Relaxed structures: Ga3Al2N5

A uniaxial stress strained Ga3Al2N5 along [100]. Positive strain is tensile. Indices refer to the conventional cell of the ordered crystal (I-4m2). On the cubic axes of the simpler crystal in which Al and Ga aren't told apart, [100] is of the type <110>. The atoms and the rest of the lattice relaxed, so that the only stress is the imposed one.

Ga3Al2N5 (I-4m2), -1% uniaxial strain along [100], relaxed in PBE (Quantum ESPRESSO):
{"group": "Imm2", "cell": {"a": 3.146, "b": 3.175, "c": 22.548}, "sites": [["Al", "2a", 0, 0, 0.2981], ["Al", "2a", 0, 0, 0.7021], ["Ga", "2a", 0, 0, 0.1029], ["Ga", "2a", 0, 0, 0.5001], ["Ga", "2a", 0, 0, 0.8974], ["N", "2b", 0, 0.5, 0.1545], ["N", "2b", 0, 0.5, 0.3453], ["N", "2b", 0, 0.5, 0.5512], ["N", "2b", 0, 0.5, 0.7499], ["N", "2b", 0, 0.5, 0.9486]]}

Ga3Al2N5 (I-4m2), +1% uniaxial strain along [100], relaxed in PBE (Quantum ESPRESSO):
{"group": "Imm2", "cell": {"a": 3.182, "b": 3.21, "c": 22.279}, "sites": [["Al", "2a", 0, 0, 0.298], ["Al", "2a", 0, 0, 0.7022], ["Ga", "2a", 0, 0, 0.1029], ["Ga", "2a", 0, 0, 0.5002], ["Ga", "2a", 0, 0, 0.8974], ["N", "2b", 0, 0.5, 0.1545], ["N", "2b", 0, 0.5, 0.3452], ["N", "2b", 0, 0.5, 0.5512], ["N", "2b", 0, 0.5, 0.7499], ["N", "2b", 0, 0.5, 0.9486]]}

Ga3Al2N5 (I-4m2), +2% uniaxial strain along [100], relaxed in PBE (Quantum ESPRESSO):
{"group": "Imm2", "cell": {"a": 3.185, "b": 3.242, "c": 22.143}, "sites": [["Al", "2a", 0, 0, 0.298], ["Al", "2a", 0, 0, 0.7024], ["Ga", "2a", 0, 0, 0.1031], ["Ga", "2a", 0, 0, 0.5003], ["Ga", "2a", 0, 0, 0.8974], ["N", "2b", 0, 0.5, 0.1546], ["N", "2b", 0, 0.5, 0.3449], ["N", "2b", 0, 0.5, 0.5511], ["N", "2b", 0, 0.5, 0.7498], ["N", "2b", 0, 0.5, 0.9484]]}

Ga3Al2N5 (I-4m2), +2% uniaxial strain along [100], other dimensions held, relaxed in PBE (Quantum ESPRESSO):
{"group": "Imm2", "cell": {"a": 3.178, "b": 3.242, "c": 22.412}, "sites": [["Al", "2a", 0, 0, 0.2981], ["Al", "2a", 0, 0, 0.7023], ["Ga", "2a", 0, 0, 0.1031], ["Ga", "2a", 0, 0, 0.5003], ["Ga", "2a", 0, 0, 0.8975], ["N", "2b", 0, 0.5, 0.1545], ["N", "2b", 0, 0.5, 0.345], ["N", "2b", 0, 0.5, 0.5511], ["N", "2b", 0, 0.5, 0.7497], ["N", "2b", 0, 0.5, 0.9484]]}
